Orthorhombic MnCoTiO4 from first principles

The starting structure is that of CuCdVO4 (Cmcm), with Cu replaced by Co, V replaced by Ti, and Cd replaced by Mn.

Method
VASP relaxed the atoms and the lattice in PBE+U, with PBE PAW potentials (O, Ti_pv, Mn_pv, Co), a 520 eV cutoff, Gaussian smearing of 0.05 eV, U = 3.9 eV on Mn d, U = 3.32 eV on Co d and 5×5×4 k-points along the computed cell's own vectors. r2SCAN was run once at that geometry, with no U, from the same starting spins. The spins are collinear and spin–orbit coupling is left out, so no moment has an orbital part. An atom's moment is the part within a sphere round it, so the atoms' moments needn't add up to the cell's. In a test, such moments on V to Ni lay typically 0.2 to 0.4 μB from measured ordered moments. In a test, a search of spin orders like the one below ended with antiparallel spins for three in four known antiferromagnets, and with parallel ones for seven in eight ferromagnets.

Computing times, on virtual CPUs of a shared server
Method | k-points | Work | Runs | Total CPU time
PBE+U (VASP) | 5×5×4 | 1 cell of 14 atoms, relaxed | 8 | 4 h
r2SCAN (VASP) | 5×5×4 | 1 cell of 14 atoms, fixed geometry | 1 | 26 min
A total includes any relaxation, mostly from another method's geometry, and further runs for band edges, spin states, other properties or references, whose cells and meshes can differ.

The PBE+U formation energy is against the pure elements, each relaxed by the same method but with no U on Mn or Co. It includes the fitted corrections of Wang et al. (2021) that the Materials Project uses: −0.687 eV for each O, −1.668 eV for each Mn and −1.638 eV for each Co. In a test on known compounds, such values lay typically 0.05 eV per atom from measured enthalpies, and over 0.18 in one case of ten. It doesn't show whether the crystal is stable against other compounds.

Structure
The crystal is orthorhombic, Cmcm (No. 63), with a = 5.975 Å, b = 8.873 Å, c = 6.550 Å. These and the sites are of the conventional cell, and the computed one has 14 atoms.

Element | Site | Position | Spin moment in PBE+U (μB) | Spin moment in r2SCAN (μB)
O | 8f | 0, 0.2450, 0.5197 | −0.04 | −0.04
O | 8g | 0.2597, 0.0062, 1/4 | −0.03 | −0.03
Ti | 4c | 0, 0.6396, 1/4 | 0.08 | 0.08
Mn | 4a | 0, 0, 0 | 4.61 | 4.51
Co | 4c | 0, 0.3309, 1/4 | −2.67 | −2.57

Results
Net spin moment of the 14-atom cell: PBE+U gives 4.00 μB, r2SCAN gives 3.99 μB
Formation energy: PBE+U gives −2.382 eV/atom
Volume: PBE+U gives 12.40 Å³ per atom

In PBE+U the state given has antiparallel spins that don't cancel, and a gap at the computed k-points. Its spins started with sizes of 5 μB on Mn and 4 μB on Co. The crystal was first relaxed from a start with parallel spins, and two other patterns of signs were then tried at that geometry. The lower lay 38 meV per atom of Co or Mn below the first state, so it was relaxed in its turn and is the one given. The first had parallel spins, with a net moment of 16.00 μB for this cell. An order that wasn't tried may lie lower. The relaxation kept the symmetry of the atoms and their starting spins. Any distortions of under 0.02 Å were then averaged out.